Relaxed structures: CdAs2

In CdAs2, one As atom in 16 was replaced by Pd or Pt. All runs used one cell of 24 atoms, in which the atoms and the lattice relaxed.

CdAs2 (I4122), relaxed in r2SCAN+D3(BJ)-ATM:
{"group": "I4_122", "cell": {"a": 7.985, "c": 4.694}, "sites": [["As", "8f", 0.0607, 0.25, 0.625], ["Cd", "4a", 0, 0, 0]]}

Pd substituting for As in CdAs2 (I4122), 1 in 16, relaxed in r2SCAN:
24
Lattice="-8.0449 -0.01 -4.6808 0 -8.0389 4.6637 -8.0449 0.01 4.6808" pbc="T T T"
As -10.076 -0.469 -2.89
As -8.546 -2.016 -1.76
Cd -12.26 -0.195 -1.125
As -10.076 -3.563 -0.629
As -5.967 -4.469 -0.52
Cd -0.031 -0.014 0.021
As -3.507 -1.939 0.535
As -11.552 -2.083 0.627
Cd -8.076 -4.008 1.141
As -5.967 -7.602 1.664
As -10.042 -0.498 1.715
Cd -4.216 -3.827 2.287
Cd -12.031 -4.115 2.407
As -7.487 -6.066 2.841
As -8.524 -2.006 2.921
Cd -3.986 -7.946 3.418
As -6.046 -4.544 4.097
As -10.042 -3.514 4.127
Cd -8.028 -8.021 4.616
Pd -12.521 -6.025 5.253
As -4.491 -6.025 5.253
Cd -8.028 -4.03 5.89
As -6.046 -7.507 6.409
As -7.487 -5.985 7.665

Pd substituting for As in CdAs2 (I4122), 1 in 16, relaxed in PBEsol:
24
Lattice="-7.9252 -0.0395 -4.6862 0 -7.7895 4.6179 -7.9252 0.0395 4.6862" pbc="T T T"
As -9.94 -0.411 -2.909
As -8.417 -1.972 -1.774
Cd -12.065 -0.179 -1.142
As -9.94 -3.534 -0.64
As -5.84 -4.444 -0.471
Cd -0.031 -0.05 0.03
As -3.51 -1.846 0.516
As -11.435 -2.058 0.621
Cd -7.956 -3.854 1.108
As -5.84 -7.289 1.54
As -9.937 -0.428 1.662
Cd -4.14 -3.726 2.279
Cd -11.853 -4.042 2.417
As -7.397 -5.838 2.813
As -8.414 -1.933 2.912
Cd -3.928 -7.652 3.338
As -5.976 -4.313 4.091
As -9.937 -3.437 4.161
Cd -7.918 -7.775 4.557
Pd -12.096 -5.827 5.221
As -4.418 -5.827 5.221
Cd -7.918 -3.88 5.884
As -5.976 -7.341 6.35
As -7.397 -5.817 7.628

Pd substituting for As in CdAs2 (I4122), 1 in 16, relaxed in r2SCAN+D3(BJ)-ATM:
24
Lattice="-7.9788 -0.0105 -4.6665 0 -7.9597 4.6485 -7.9788 0.0105 4.6665" pbc="T T T"
As -9.996 -0.443 -2.874
As -8.467 -1.996 -1.754
Cd -12.175 -0.204 -1.117
As -9.996 -3.55 -0.635
As -5.908 -4.421 -0.502
Cd -0.039 -0.01 0.024
As -3.489 -1.91 0.531
As -11.467 -2.073 0.627
Cd -8.018 -3.972 1.134
As -5.908 -7.532 1.642
As -9.962 -0.481 1.703
Cd -4.196 -3.779 2.275
Cd -11.931 -4.083 2.405
As -7.432 -6.006 2.827
As -8.443 -1.986 2.912
Cd -3.952 -7.859 3.401
As -6.001 -4.484 4.087
As -9.962 -3.491 4.121
Cd -7.963 -7.941 4.599
Pd -12.366 -5.966 5.236
As -4.446 -5.966 5.236
Cd -7.963 -3.991 5.873
As -6.001 -7.447 6.386
As -7.432 -5.926 7.645

Pt substituting for As in CdAs2 (I4122), 1 in 16, relaxed in r2SCAN:
24
Lattice="-8.1049 0.0019 -4.7025 0 -7.9847 4.7051 -8.1049 -0.0019 4.7025" pbc="T T T"
Cd -8.12 0.001 -4.682
As -10.141 -0.449 -2.909
As -8.623 -1.995 -1.763
Cd -12.254 -0.093 -1.12
As -6.062 -4.348 -0.608
As -10.141 -3.541 -0.616
As -11.622 -2.053 0.627
As -3.517 -1.939 0.55
Cd -8.12 -3.991 1.157
As -10.104 -0.493 1.739
As -6.062 -7.627 1.788
Cd -4.149 -3.898 2.297
Cd -12.073 -4.101 2.421
As -7.553 -6.025 2.915
As -8.591 -1.997 2.94
Cd -3.968 -7.876 3.461
As -6.072 -4.49 4.12
As -10.104 -3.501 4.141
Cd -8.079 -7.978 4.695
Pt -12.904 -5.989 5.292
As -4.551 -5.989 5.292
Cd -8.079 -4 5.889
As -6.072 -7.488 6.465
As -7.553 -5.954 7.669

Pt substituting for As in CdAs2 (I4122), 1 in 16, relaxed in PBEsol:
24
Lattice="-8.0226 -0.0093 -4.6585 0 -7.8402 4.6422 -8.0226 0.0093 4.6585" pbc="T T T"
As -10.044 -0.398 -2.875
As -8.516 -1.966 -1.751
Cd -12.151 -0.125 -1.109
As -5.992 -4.258 -0.583
As -10.044 -3.534 -0.627
Cd -8.059 -7.848 0.008
As -3.508 -1.874 0.529
As -11.53 -2.049 0.628
Cd -8.059 -3.924 1.133
As -5.992 -7.514 1.724
As -10.006 -0.458 1.698
Cd -4.128 -3.797 2.265
Cd -11.935 -4.073 2.422
As -7.482 -5.908 2.868
As -8.479 -1.957 2.908
Cd -3.913 -7.689 3.377
As -6.014 -4.358 4.08
As -10.006 -3.456 4.117
Cd -8.002 -7.826 4.627
Pt -12.699 -5.877 5.229
As -4.485 -5.877 5.229
Cd -8.002 -3.927 5.831
As -6.014 -7.395 6.377
As -7.482 -5.845 7.589

Pt substituting for As in CdAs2 (I4122), 1 in 16, relaxed in r2SCAN+D3(BJ)-ATM:
24
Lattice="-8.0507 0.0005 -4.6909 0 -7.8938 4.6911 -8.0507 -0.0005 4.6909" pbc="T T T"
Cd -8.064 0.001 -4.667
As -10.076 -0.423 -2.901
As -8.562 -1.973 -1.759
Cd -12.174 -0.1 -1.121
As -6.021 -4.278 -0.61
As -10.076 -3.523 -0.617
As -3.503 -1.912 0.545
As -11.553 -2.035 0.628
Cd -8.064 -3.948 1.149
As -10.037 -0.471 1.73
As -6.021 -7.562 1.784
Cd -4.123 -3.847 2.294
Cd -11.986 -4.066 2.42
As -7.51 -5.957 2.906
As -8.525 -1.974 2.932
Cd -3.936 -7.774 3.444
As -6.034 -4.42 4.108
As -10.037 -3.476 4.134
Cd -8.024 -7.89 4.683
Pt -12.807 -5.921 5.277
As -4.517 -5.921 5.277
Cd -8.024 -3.951 5.871
As -6.034 -7.421 6.447
As -7.51 -5.884 7.649
